Relaxed structures: In2Al2AsSb3

In In2Al2AsSb3 at 0.5 GPa, every Al atom was replaced by B or Ga. Each began in the structure of In2Al2AsSb3, and the atoms and the lattice relaxed at 0.5 GPa within its symmetry.

In2B2AsSb3 (Imm2), at 0.5 GPa, relaxed in r2SCAN:
{"group": "Imm2", "cell": {"a": 5.023, "b": 6.072, "c": 12.187}, "sites": [["As", "2a", 0, 0, 0.649], ["B", "2a", 0, 0, 0.4866], ["B", "2b", 0, 0.5, 0.7771], ["In", "2a", 0, 0, 0.9608], ["In", "2b", 0, 0.5, 0.2684], ["Sb", "2a", 0, 0, 0.3003], ["Sb", "2b", 0, 0.5, 0.5966], ["Sb", "2b", 0, 0.5, 0.9612]]}

In2B2AsSb3 (Imm2), at 0.5 GPa, relaxed in PBE:
{"group": "Imm2", "cell": {"a": 5.066, "b": 6.115, "c": 12.202}, "sites": [["As", "2a", 0, 0, 0.65], ["B", "2a", 0, 0, 0.4867], ["B", "2b", 0, 0.5, 0.7777], ["In", "2a", 0, 0, 0.9582], ["In", "2b", 0, 0.5, 0.2688], ["Sb", "2a", 0, 0, 0.2997], ["Sb", "2b", 0, 0.5, 0.5959], ["Sb", "2b", 0, 0.5, 0.963]]}

In2Ga2AsSb3 (Imm2), at 0.5 GPa, relaxed in r2SCAN:
{"group": "Imm2", "cell": {"a": 5.481, "b": 5.511, "c": 13.967}, "sites": [["As", "2a", 0, 0, 0.7636], ["Ga", "2a", 0, 0, 0.4815], ["Ga", "2b", 0, 0.5, 0.7323], ["In", "2a", 0, 0, 0.9519], ["In", "2b", 0, 0.5, 0.2244], ["Sb", "2a", 0, 0, 0.2892], ["Sb", "2b", 0, 0.5, 0.021], ["Sb", "2b", 0, 0.5, 0.5361]]}

In2Ga2AsSb3 (Imm2), at 0.5 GPa, relaxed in PBE:
{"group": "Imm2", "cell": {"a": 5.539, "b": 5.553, "c": 14.136}, "sites": [["As", "2a", 0, 0, 0.7619], ["Ga", "2a", 0, 0, 0.483], ["Ga", "2b", 0, 0.5, 0.7337], ["In", "2a", 0, 0, 0.95], ["In", "2b", 0, 0.5, 0.2239], ["Sb", "2a", 0, 0, 0.2904], ["Sb", "2b", 0, 0.5, 0.0206], ["Sb", "2b", 0, 0.5, 0.5366]]}
